Relaxed structures: V

The amount of Pt in V was varied, by putting it in place of one V atom in cells of 32, 16 and 8 atoms. In each cell the atoms and the lattice relaxed.

V (Im-3m), relaxed in vdW-DF3-opt1 (Quantum ESPRESSO):
{"group": "Im-3m", "cell": {"a": 2.961}, "sites": [["V", "2a", 0, 0, 0]]}

Pt substituting for V in V (Im-3m), 3.12% Pt, relaxed in r2SCAN (our DFT code):
{"group": "Fm-3m", "cell": {"a": 11.936}, "sites": [["Pt", "4a", 0, 0, 0], ["V", "4b", 0, 0, 0.5], ["V", "8c", 0.25, 0.25, 0.25], ["V", "24d", 0, 0.25, 0.25], ["V", "24e", 0, 0, 0.2521], ["V", "32f", 0.1244, 0.1244, 0.3756], ["V", "32f", 0.1273, 0.1273, 0.1273]]}

Pt substituting for V in V (Im-3m), 3.12% Pt, relaxed in PBEsol (VASP):
{"group": "Fm-3m", "cell": {"a": 11.845}, "sites": [["Pt", "4a", 0, 0, 0], ["V", "4b", 0, 0, 0.5], ["V", "8c", 0.25, 0.25, 0.25], ["V", "24d", 0, 0.25, 0.25], ["V", "24e", 0, 0, 0.2516], ["V", "32f", 0.1244, 0.1244, 0.3756], ["V", "32f", 0.1275, 0.1275, 0.1275]]}

Pt substituting for V in V (Im-3m), 3.12% Pt, relaxed in LDA (our DFT code):
{"group": "Fm-3m", "cell": {"a": 11.714}, "sites": [["Pt", "4a", 0, 0, 0], ["V", "4b", 0, 0, 0.5], ["V", "8c", 0.25, 0.25, 0.25], ["V", "24d", 0, 0.25, 0.25], ["V", "24e", 0, 0, 0.2512], ["V", "32f", 0.1243, 0.1243, 0.3757], ["V", "32f", 0.1278, 0.1278, 0.1278]]}

Pt substituting for V in V (Im-3m), 3.12% Pt, relaxed in vdW-DF3-opt1 (Quantum ESPRESSO):
{"group": "Fm-3m", "cell": {"a": 11.852}, "sites": [["Pt", "4a", 0, 0, 0], ["V", "4b", 0, 0, 0.5], ["V", "8c", 0.25, 0.25, 0.25], ["V", "24d", 0, 0.25, 0.25], ["V", "24e", 0, 0, 0.2518], ["V", "32f", 0.1244, 0.1244, 0.3756], ["V", "32f", 0.1277, 0.1277, 0.1277]]}

Pt substituting for V in V (Im-3m), 3.12% Pt, relaxed in r2SCAN+SOC (our DFT code):
{"group": "Fm-3m", "cell": {"a": 11.934}, "sites": [["Pt", "4a", 0, 0, 0], ["V", "4b", 0, 0, 0.5], ["V", "8c", 0.25, 0.25, 0.25], ["V", "24d", 0, 0.25, 0.25], ["V", "24e", 0, 0, 0.2519], ["V", "32f", 0.1243, 0.1243, 0.3757], ["V", "32f", 0.1273, 0.1273, 0.1273]]}

Pt substituting for V in V (Im-3m), 3.12% Pt, relaxed in HSE06 (our DFT code):
{"group": "Fm-3m", "cell": {"a": 11.87}, "sites": [["Pt", "4a", 0, 0, 0], ["V", "4b", 0, 0, 0.5], ["V", "8c", 0.25, 0.25, 0.25], ["V", "24d", 0, 0.25, 0.25], ["V", "24e", 0, 0, 0.2538], ["V", "32f", 0.1237, 0.1237, 0.3763], ["V", "32f", 0.1279, 0.1279, 0.1279]]}

Pt substituting for V in V (Im-3m), 6.25% Pt, relaxed in r2SCAN (our DFT code):
{"group": "Pm-3m", "cell": {"a": 5.968}, "sites": [["Pt", "1a", 0, 0, 0], ["V", "1b", 0.5, 0.5, 0.5], ["V", "3c", 0, 0.5, 0.5], ["V", "3d", 0, 0, 0.5], ["V", "8g", 0.2539, 0.2539, 0.2539]]}

Pt substituting for V in V (Im-3m), 6.25% Pt, relaxed in PBEsol (VASP):
{"group": "Pm-3m", "cell": {"a": 5.924}, "sites": [["Pt", "1a", 0, 0, 0], ["V", "1b", 0.5, 0.5, 0.5], ["V", "3c", 0, 0.5, 0.5], ["V", "3d", 0, 0, 0.5], ["V", "8g", 0.2542, 0.2542, 0.2542]]}

Pt substituting for V in V (Im-3m), 6.25% Pt, relaxed in LDA (our DFT code):
{"group": "Pm-3m", "cell": {"a": 5.861}, "sites": [["Pt", "1a", 0, 0, 0], ["V", "1b", 0.5, 0.5, 0.5], ["V", "3c", 0, 0.5, 0.5], ["V", "3d", 0, 0, 0.5], ["V", "8g", 0.2544, 0.2544, 0.2544]]}

Pt substituting for V in V (Im-3m), 6.25% Pt, relaxed in vdW-DF3-opt1 (Quantum ESPRESSO):
{"group": "Pm-3m", "cell": {"a": 5.929}, "sites": [["Pt", "1a", 0, 0, 0], ["V", "1b", 0.5, 0.5, 0.5], ["V", "3c", 0, 0.5, 0.5], ["V", "3d", 0, 0, 0.5], ["V", "8g", 0.2544, 0.2544, 0.2544]]}

Pt substituting for V in V (Im-3m), 6.25% Pt, relaxed in r2SCAN+SOC (our DFT code):
{"group": "Pm-3m", "cell": {"a": 5.967}, "sites": [["Pt", "1a", 0, 0, 0], ["V", "1b", 0.5, 0.5, 0.5], ["V", "3c", 0, 0.5, 0.5], ["V", "3d", 0, 0, 0.5], ["V", "8g", 0.2538, 0.2538, 0.2538]]}

Pt substituting for V in V (Im-3m), 6.25% Pt, relaxed in HSE06 (our DFT code):
{"group": "Pm-3m", "cell": {"a": 5.935}, "sites": [["Pt", "1a", 0, 0, 0], ["V", "1b", 0.5, 0.5, 0.5], ["V", "3c", 0, 0.5, 0.5], ["V", "3d", 0, 0, 0.5], ["V", "8g", 0.2539, 0.2539, 0.2539]]}

Pt substituting for V in V (Im-3m), 12.5% Pt, relaxed in r2SCAN (our DFT code):
{"group": "Im-3m", "cell": {"a": 5.977}, "sites": [["Pt", "2a", 0, 0, 0], ["V", "6b", 0, 0, 0.5], ["V", "8c", 0.25, 0.25, 0.25]]}

Pt substituting for V in V (Im-3m), 12.5% Pt, relaxed in PBEsol (VASP):
{"group": "Im-3m", "cell": {"a": 5.937}, "sites": [["Pt", "2a", 0, 0, 0], ["V", "6b", 0, 0, 0.5], ["V", "8c", 0.25, 0.25, 0.25]]}

Pt substituting for V in V (Im-3m), 12.5% Pt, relaxed in LDA (our DFT code):
{"group": "Im-3m", "cell": {"a": 5.878}, "sites": [["Pt", "2a", 0, 0, 0], ["V", "6b", 0, 0, 0.5], ["V", "8c", 0.25, 0.25, 0.25]]}

Pt substituting for V in V (Im-3m), 12.5% Pt, relaxed in vdW-DF3-opt1 (Quantum ESPRESSO):
{"group": "Im-3m", "cell": {"a": 5.944}, "sites": [["Pt", "2a", 0, 0, 0], ["V", "6b", 0, 0, 0.5], ["V", "8c", 0.25, 0.25, 0.25]]}

Pt substituting for V in V (Im-3m), 12.5% Pt, relaxed in r2SCAN+SOC (our DFT code):
{"group": "Im-3m", "cell": {"a": 5.974}, "sites": [["Pt", "2a", 0, 0, 0], ["V", "6b", 0, 0, 0.5], ["V", "8c", 0.25, 0.25, 0.25]]}

Pt substituting for V in V (Im-3m), 12.5% Pt, relaxed in HSE06 (our DFT code):
{"group": "Im-3m", "cell": {"a": 5.944}, "sites": [["Pt", "2a", 0, 0, 0], ["V", "6b", 0, 0, 0.5], ["V", "8c", 0.25, 0.25, 0.25]]}
